Relaxed structures: GaAl3As3Sb

Shear strain was applied to GaAl3As3Sb between [001] and [010]. The strain is the decrease of the right angle between them, in hundredths of a radian. Indices refer to the conventional cell of the ordered crystal (Cm). Only the atoms relaxed in the strained cells.

GaAl3As3Sb (Cm), +1.5% shear strain between [001] and [010], relaxed in LDA (VASP):
8
Lattice="1.1676 -2.0264 6.6394 1.1982 2.0442 6.6394 -7.0462 -0.0528 0" pbc="T T T"
Al -6.937 -0.044 0.035
As 0.047 -0.004 2.477
Al -4.68 -0.031 3.352
As -4.697 -0.037 5.813
Ga -2.45 -0.015 6.711
As -2.373 -0.023 9.15
Al 0.006 0.006 9.813
Sb 0.009 -0.009 12.444

GaAl3As3Sb (Cm), +3% shear strain between [001] and [010], relaxed in LDA (VASP):
8
Lattice="1.1524 -2.0176 6.6394 1.2134 2.053 6.6394 -7.0462 -0.1057 0" pbc="T T T"
As 0.047 -0.009 2.477
Al -4.681 -0.061 3.352
As -4.697 -0.074 5.813
Al -5.784 -2.106 6.674
Ga -2.45 -0.03 6.712
As -2.373 -0.046 9.15
Al 0.006 0.011 9.813
Sb 0.009 -0.019 12.444

GaAl3As3Sb (Cm), +4.5% shear strain between [001] and [010], relaxed in LDA (VASP):
8
Lattice="1.1371 -2.0087 6.6394 1.2287 2.0619 6.6394 -7.0462 -0.1585 0" pbc="T T T"
As 0.047 -0.013 2.477
Al -4.681 -0.092 3.352
As -4.697 -0.112 5.813
Al -5.8 -2.141 6.675
Ga -2.45 -0.046 6.711
As -2.372 -0.068 9.15
Al 0.005 0.017 9.813
Sb 0.01 -0.028 12.444
